Sc6Ir5Pt (Cmmm)

The starting structure is a calculated one from the Alexandria database (agm006071084).

Structure relaxed by r2SCAN in our DFT code. Also run on that structure: the hybrid HSE06 (our DFT code). Relaxed separately: PBEsol (our DFT code) and the machine-learned potential PET-OMAD-S.

Computing times, on virtual CPUs of a shared AMD EPYC server
Method | k-points | One run
r2SCAN (our DFT code) | 7×7×4 | 92 s on 1 CPU
r2SCAN (VASP) | 7×7×4 | not given
PBEsol (our DFT code) | 7×7×4 | 49 s on 1 CPU
mBEEF (VASP) | 7×7×4 | not given
r2SCAN+SOC (our DFT code) | 7×7×4 | 2 min on 2 CPUs
HSE06 (our DFT code) | 7×7×4 | 62 s on 8 CPUs
HISS (our DFT code) | 7×7×4 | 58 s on 8 CPUs
PET-OMAD-S | n/a | under 1 s on 1 CPU
One run is the wall time to compute the 12-atom cell from scratch, at fixed geometry with those k-points, plus any analysis of its bands, orbitals and charges, which differs between methods.

HSE06 tends to make a metal's bands too wide and its moments too large, so a GGA is often nearer to measurement. The density of states is a broadened average over interpolated bands, and can be 20% or more from the value at the Fermi level itself.

Property | r2SCAN | HSE06 | PBEsol | PET-OMAD-S
Formation energy (eV/atom) | −1.160 | n/a | −1.032 | −1.034
Volume per atom (Å³) | 16.74 | n/a | 16.38 | 16.38
Bulk modulus (GPa) | n/a | n/a | 178 | 161
Density of states within 0.4 eV of E_F (states/eV per atom) | 0.31 | 0.24 | 0.34 | n/a
Shear modulus (GPa) | n/a | n/a | 75 | 44
Debye temperature from elasticity (K) | n/a | n/a | 327 | 253
Highest phonon at Γ (cm⁻¹) | n/a | n/a | 337 | 330

It has no band gap in r2SCAN. It has none in HSE06 or HISS either.

At 0 K, PBEsol finds no imaginary vibration at the zone centre.

data_Sc6Ir5Pt
_symmetry_space_group_name_H-M 'Cmmm'
_symmetry_Int_Tables_number 65
_cell_length_a 4.449
_cell_length_b 13.354
_cell_length_c 6.761
_cell_angle_alpha 90
_cell_angle_beta 90
_cell_angle_gamma 90
loop_
_atom_site_label
_atom_site_fract_x
_atom_site_fract_y
_atom_site_fract_z
Sc1 0 0 0.2454
Sc2 0 0.3317 0.248
Ir1 0 0.5 0
Ir2 0 0.1664 0
Ir3 0 0.1664 0.5
Pt1 0 0.5 0.5